Monoclinic HfWTi2O8 from first principles

The starting structure is that of TiO2 (C2/m), with 1/4 of the Ti replaced by W and 1/4 of the Ti replaced by Hf in one ordered arrangement.

Structure relaxed by r2SCAN in our DFT code. Relaxed separately: LDA (our DFT code) and the machine-learned potential MACE-MPA-0.

Computing times, on virtual CPUs of a shared Intel Xeon (Granite Rapids) server
Method | k-points | One run
r2SCAN (our DFT code) | 9×9×5 | 2.5 min on 4 CPUs
r2SCAN (VASP) | 9×9×5 | not given
LDA (our DFT code) | 9×9×5 | 2.3 min on 2 CPUs
LAK (VASP) | 9×9×5 | not given
MACE-MPA-0 | n/a | under 1 s on 1 CPU
One run is the wall time to compute the 12-atom cell from scratch, at fixed geometry with those k-points, plus any analysis of its bands, orbitals and charges, which differs between methods.

The density of states is a broadened average over interpolated bands, and can be 20% or more from the value at the Fermi level itself.

The crystal is monoclinic (Cm). Its primitive cell in POSCAR format:
HfWTi2O8
1.0
-1.9668 -1.7145 5.8659
1.9668 -1.7145 5.8659
0 6.6521 0.0004
O Ti Hf W
8 2 1 1
Direct
0.0545 0.0545 0.3635
0.6382 0.6382 0.7015
0.139 0.139 0.0226
0.9324 0.9324 0.6179
0.7371 0.7371 0.3562
0.8553 0.8553 0.9943
0.2674 0.2674 0.6566
0.3793 0.3793 0.2906
0.7998 0.7998 0.707
0.2044 0.2044 0.2933
0.1027 0.1027 0.7125
0.89 0.89 0.2839

At 0 K, MACE-MPA-0 finds no imaginary vibration at the zone centre.

Property | Method and value
Formation energy (eV/atom) | r2SCAN gives −3.033, LDA gives −3.139
Volume per atom (Å³) | r2SCAN gives 12.79, LDA gives 12.37, MACE-MPA-0 gives 13.56
Bulk modulus (GPa) | MACE-MPA-0 gives 145
Density of states within 0.4 eV of E_F (states/eV per atom) | r2SCAN gives 0.31, LDA gives 0.33

It has no band gap in r2SCAN, and the states at the Fermi level are mainly Ti d and W d.